Relaxed structures: YPtAs

The amount of Ca in YPtAs was varied, by putting it in place of one Y atom (site 2 of 2) in cells of 48 and 12 atoms. In each cell the atoms and the lattice relaxed.

YPtAs (P63/mmc), relaxed in WC (Quantum ESPRESSO):
{"group": "P6_3/mmc", "cell": {"a": 4.259, "c": 15.114}, "sites": [["As", "4f", "1/3", "2/3", 0.6157], ["Pt", "4f", "1/3", "2/3", 0.1364], ["Y", "2a", 0, 0, 0], ["Y", "2b", 0, 0, 0.25]]}

YPtAs (P63/mmc), relaxed in optPBE-vdW (VASP):
{"group": "P6_3/mmc", "cell": {"a": 4.322, "c": 15.345}, "sites": [["As", "4f", "1/3", "2/3", 0.6156], ["Pt", "4f", "1/3", "2/3", 0.1362], ["Y", "2a", 0, 0, 0], ["Y", "2b", 0, 0, 0.25]]}

YPtAs (P63/mmc), relaxed in r2SCAN+rVV10 (our DFT code):
{"group": "P6_3/mmc", "cell": {"a": 4.255, "c": 15.276}, "sites": [["As", "4f", "1/3", "2/3", 0.6171], ["Pt", "4f", "1/3", "2/3", 0.1347], ["Y", "2a", 0, 0, 0], ["Y", "2b", 0, 0, 0.25]]}

Ca substituting for Y (site 2 of 2) in YPtAs (P63/mmc), 6.25% Ca, relaxed in r2SCAN (our DFT code):
{"group": "P-6m2", "cell": {"a": 8.531, "c": 15.421}, "sites": [["As", "2h", "1/3", "2/3", 0.1312], ["As", "2i", "2/3", "1/3", 0.368], ["As", "6n", 0.1666, 0.3332, 0.3682], ["As", "6n", 0.3331, 0.1665, 0.1328], ["Ca", "1a", 0, 0, 0], ["Pt", "2h", "1/3", "2/3", 0.3835], ["Pt", "2i", "2/3", "1/3", 0.1177], ["Pt", "6n", 0.1677, 0.3353, 0.119], ["Pt", "6n", 0.3335, 0.1667, 0.3841], ["Y", "1b", 0, 0, 0.5], ["Y", "2g", 0, 0, 0.2492], ["Y", "3j", 0.0002, 0.5001, 0], ["Y", "3k", 0.0004, 0.5002, 0.5], ["Y", "6n", 0.5001, 0.0002, 0.2503]]}

Ca substituting for Y (site 2 of 2) in YPtAs (P63/mmc), 6.25% Ca, relaxed in PBEsol (our DFT code):
{"group": "P-6m2", "cell": {"a": 8.488, "c": 15.156}, "sites": [["As", "2h", "1/3", "2/3", 0.1328], ["As", "2i", "2/3", "1/3", 0.3669], ["As", "6n", 0.1666, 0.3332, 0.3669], ["As", "6n", 0.3332, 0.1666, 0.1338], ["Ca", "1a", 0, 0, 0], ["Pt", "2h", "1/3", "2/3", 0.385], ["Pt", "2i", "2/3", "1/3", 0.1159], ["Pt", "6n", 0.1675, 0.3351, 0.1177], ["Pt", "6n", 0.3334, 0.1667, 0.3857], ["Y", "1b", 0, 0, 0.5], ["Y", "2g", 0, 0, 0.2495], ["Y", "3j", 0.0009, 0.5005, 0], ["Y", "3k", 0.0004, 0.5002, 0.5], ["Y", "6n", 0.5003, 0.0006, 0.2504]]}

Ca substituting for Y (site 2 of 2) in YPtAs (P63/mmc), 6.25% Ca, relaxed in optPBE-vdW (VASP):
{"group": "P-6m2", "cell": {"a": 8.649, "c": 15.362}, "sites": [["As", "2h", "1/3", "2/3", 0.1333], ["As", "2i", "2/3", "1/3", 0.3664], ["As", "6n", 0.1666, 0.3332, 0.3664], ["As", "6n", 0.3331, 0.1665, 0.1343], ["Ca", "1a", 0, 0, 0], ["Pt", "2h", "1/3", "2/3", 0.3854], ["Pt", "2i", "2/3", "1/3", 0.1155], ["Pt", "6n", 0.1678, 0.3356, 0.1174], ["Pt", "6n", 0.3334, 0.1667, 0.3858], ["Y", "1b", 0, 0, 0.5], ["Y", "2g", 0, 0, 0.2491], ["Y", "3j", 0.0009, 0.5004, 0], ["Y", "3k", 0.0002, 0.5001, 0.5], ["Y", "6n", 0.5003, 0.0006, 0.2502]]}

Ca substituting for Y (site 2 of 2) in YPtAs (P63/mmc), 6.25% Ca, relaxed in r2SCAN+rVV10 (our DFT code):
{"group": "P-6m2", "cell": {"a": 8.511, "c": 15.303}, "sites": [["As", "2h", "1/3", "2/3", 0.1316], ["As", "2i", "2/3", "1/3", 0.3677], ["As", "6n", 0.1666, 0.3332, 0.3679], ["As", "6n", 0.333, 0.1665, 0.1329], ["Ca", "1a", 0, 0, 0], ["Pt", "2h", "1/3", "2/3", 0.3842], ["Pt", "2i", "2/3", "1/3", 0.1174], ["Pt", "6n", 0.1676, 0.3353, 0.1185], ["Pt", "6n", 0.3334, 0.1667, 0.3843], ["Y", "1b", 0, 0, 0.5], ["Y", "2g", 0, 0, 0.2491], ["Y", "3j", 0.0002, 0.5001, 0], ["Y", "3k", 0.5, 0.0001, 0.5], ["Y", "6n", 0, 0.5, 0.2503]]}

Ca substituting for Y (site 2 of 2) in YPtAs (P63/mmc), 6.25% Ca, relaxed in HSE06 (our DFT code):
{"group": "P-6m2", "cell": {"a": 8.528, "c": 15.311}, "sites": [["As", "2h", "1/3", "2/3", 0.1305], ["As", "2i", "2/3", "1/3", 0.3684], ["As", "6n", 0.1666, 0.3333, 0.3687], ["As", "6n", 0.3333, 0.1667, 0.133], ["Ca", "1a", 0, 0, 0], ["Pt", "2h", "1/3", "2/3", 0.383], ["Pt", "2i", "2/3", "1/3", 0.1185], ["Pt", "6n", 0.1676, 0.3352, 0.1198], ["Pt", "6n", 0.3334, 0.1667, 0.3827], ["Y", "1b", 0, 0, 0.5], ["Y", "2g", 0, 0, 0.2488], ["Y", "3j", 0.0004, 0.5002, 0], ["Y", "3k", 0.5002, 0.0005, 0.5], ["Y", "6n", 0.0002, 0.5001, 0.2502]]}

Ca substituting for Y (site 2 of 2) in YPtAs (P63/mmc), 25% Ca, relaxed in r2SCAN (our DFT code):
12
Lattice="4.2565 0 0 -2.1282 3.6862 0 0 0 15.6935" pbc="T T T"
As 2.128 1.229 1.813
Pt 0 2.457 1.912
Ca 0 0 3.923
Pt 0 2.457 5.935
As 2.128 1.229 6.034
Y 0 0 7.872
As 0 2.457 9.755
Pt 2.128 1.229 9.94
Y 0 0 11.77
Pt 2.128 1.229 13.601
As 0 2.457 13.785
Y 0 0 15.668

Ca substituting for Y (site 2 of 2) in YPtAs (P63/mmc), 25% Ca, relaxed in PBEsol (our DFT code):
12
Lattice="4.2364 0 0 -2.1182 3.6689 0 0 0 15.4323" pbc="T T T"
As 2.118 1.223 1.767
Pt 0 2.446 1.889
Ca 0 0 3.858
Pt 0 2.446 5.827
As 2.118 1.223 5.949
Y 0 0 7.755
As 0 2.446 9.574
Pt 2.118 1.223 9.807
Y 0 0 11.574
Pt 2.118 1.223 13.341
As 0 2.446 13.574
Y 0 0 15.393

Ca substituting for Y (site 2 of 2) in YPtAs (P63/mmc), 25% Ca, relaxed in WC (Quantum ESPRESSO):
12
Lattice="4.2535 0 0 -2.1267 3.6836 0 0 0 15.4038" pbc="T T T"
As 2.127 1.228 1.764
Pt 0 2.456 1.887
Ca 0 0 3.851
Pt 0 2.456 5.815
As 2.127 1.228 5.937
Y 0 0 7.738
As 0 2.456 9.548
Pt 2.127 1.228 9.8
Y 0 0 11.553
Pt 2.127 1.228 13.306
As 0 2.456 13.558
Y 0 0 15.367

Ca substituting for Y (site 2 of 2) in YPtAs (P63/mmc), 25% Ca, relaxed in optPBE-vdW (VASP):
12
Lattice="4.3195 0 0 -2.1598 3.7408 0 0 0 15.6143" pbc="T T T"
As 2.16 1.247 1.783
Pt 0 2.494 1.917
Ca 0 0 3.904
Pt 0 2.494 5.89
As 2.16 1.247 6.024
Y 0 0 7.833
As 0 2.494 9.682
Pt 2.16 1.247 9.919
Y 0 0 11.711
Pt 2.16 1.247 13.502
As 0 2.494 13.739
Y 0 0 15.588

Ca substituting for Y (site 2 of 2) in YPtAs (P63/mmc), 25% Ca, relaxed in r2SCAN+rVV10 (our DFT code):
12
Lattice="4.2465 0 0 -2.1233 3.6776 0 0 0 15.5632" pbc="T T T"
As 2.123 1.226 1.801
Pt 0 2.452 1.909
Ca 0 0 3.891
Pt 0 2.452 5.872
As 2.123 1.226 5.981
Y 0 0 7.805
As 0 2.452 9.668
Pt 2.123 1.226 9.859
Y 0 0 11.672
Pt 2.123 1.226 13.485
As 0 2.452 13.677
Y 0 0 15.54

Ca substituting for Y (site 2 of 2) in YPtAs (P63/mmc), 25% Ca, relaxed in HSE06 (our DFT code):
12
Lattice="4.2546 0 0 -2.1273 3.6846 0 0 0 15.6225" pbc="T T T"
As 2.127 1.228 1.781
Pt 0 2.456 1.894
Ca 0 0 3.906
Pt 0 2.456 5.918
As 2.127 1.228 6.03
Y 0 0 7.844
As 0 2.456 9.727
Pt 2.127 1.228 9.877
Y 0 0 11.717
Pt 2.127 1.228 13.557
As 0 2.456 13.707
Y 0 0 15.59
